Crystal record: Zr3FeO (Pm-3m)

This crystal was modelled from Zr3TiO (Pm-3m) by replacing Ti by Fe.

r2SCAN: meta-GGA DFT (our DFT code), gave the structure
PBEsol: plane-wave DFT (VASP), relaxed for itself

Computing times, on virtual CPUs of a shared AMD EPYC server
Method | k-points | One run
r2SCAN (our DFT code) | 8×8×8 | 36 s on 1 CPU
r2SCAN (VASP) | 8×8×8 | not given
PBEsol (VASP) | 8×8×8 | not given
rSCAN (VASP) | 8×8×8 | not given
SCAN+rVV10 (VASP) | 8×8×8 | not given
PBEsol+DMFT (w2dynamics) | 16×16×16 | not given
One run is the wall time to compute the 5-atom cell from scratch, at fixed geometry with those k-points, plus any analysis of its bands, orbitals and charges, which differs between methods. DMFT's k-points and times are for primitive cells, which can have fewer atoms, and one run covers its bands and all the iterations of its loop.

A machine-learned potential finds that this structure, once disturbed, distorts and gains at least 31 meV per atom. r2SCAN tends to overstate a metal's moments. The density of states is a broadened average over interpolated bands, and can be 20% or more from the value at the Fermi level itself. Bulk Zr3FeO was computed with parallel spins. At its relaxed geometry under PBEsol, the lower of two antiparallel starts ends about 55 meV per magnetic atom lower, so the moment, gap and stability given are not the ground state's. That test may not hold for r2SCAN, which finds much larger moments.

data_Zr3FeO
_symmetry_space_group_name_H-M 'Pm-3m'
_symmetry_Int_Tables_number 221
_cell_length_a 4.41
_cell_length_b 4.41
_cell_length_c 4.41
_cell_angle_alpha 90
_cell_angle_beta 90
_cell_angle_gamma 90
loop_
_atom_site_label
_atom_site_fract_x
_atom_site_fract_y
_atom_site_fract_z
O1 0.5 0.5 0.5
Fe1 0 0 0
Zr1 0 0.5 0.5

At 0 K, r2SCAN finds no imaginary vibration at the zone centre, though the machine-learned potential PET-OMat-S finds it unstable, with imaginary vibration in a supercell of 40 atoms (down to 70i cm⁻¹).

Property | Method and value
Formation energy (eV/atom) | r2SCAN gives −1.040, PBEsol gives −1.011
Spin moment per atom (μB) | r2SCAN gives 0.49, PBEsol gives 0.46
Volume per atom (Å³) | r2SCAN gives 17.16, PBEsol gives 16.54
Density of states at E_F (states/eV per atom) | r2SCAN gives 0.79, PBEsol gives 1.01

It has no band gap in r2SCAN, and the states at the Fermi level are mainly Zr d and Fe d. PBEsol+U in our DFT code has no result, as its electronic state failed the program's own checks. The hybrid HSE06 in our DFT code has no result, as its electronic state failed the program's own checks. Dynamical mean-field theory (PBEsol+DMFT in w2dynamics; U = 7.2 eV and J = 0.82 eV on Fe d; a static U of 8 eV on O p) describes the paramagnet at 600 K. Such results depend on U and J, and some true Mott insulators stay metals. The paramagnet is a bad metal, in which d electrons of Fe scatter too strongly to form quasiparticles, so it has no mass enhancement. It has unscreened d moments of up to 2.3 μB.